Relaxed structures: ZnSnO3

In ZnSnO3, a fraction x of the Sn atoms was replaced by Si. Every composition used one cell of 10 atoms with 2 of these sites, and the atoms and the lattice relaxed.

Zn2SnSiO6 (R3), relaxed in PBEsol (VASP):
{"group": "R3", "cell": {"a": 5.078, "c": 13.686}, "sites": [["O", "9b", 0.0045, 0.7214, 0.2426], ["O", "9b", 0.0493, 0.3505, 0.7553], ["Si", "3a", 0, 0, 0.156], ["Sn", "3a", 0, 0, 0.8486], ["Zn", "3a", 0, 0, 0.3696], ["Zn", "3a", 0, 0, 0.632]]}

Zn2SnSiO6 (R3), relaxed in PBE (CP2K):
{"group": "R3", "cell": {"a": 5.15, "c": 13.945}, "sites": [["O", "9b", 0.0213, 0.3839, 0.5764], ["O", "9b", 0.0544, 0.6681, 0.4237], ["Si", "3a", 0, 0, 0.8436], ["Sn", "3a", 0, 0, 0.1527], ["Zn", "3a", 0, 0, 0.374], ["Zn", "3a", 0, 0, 0.6295]]}
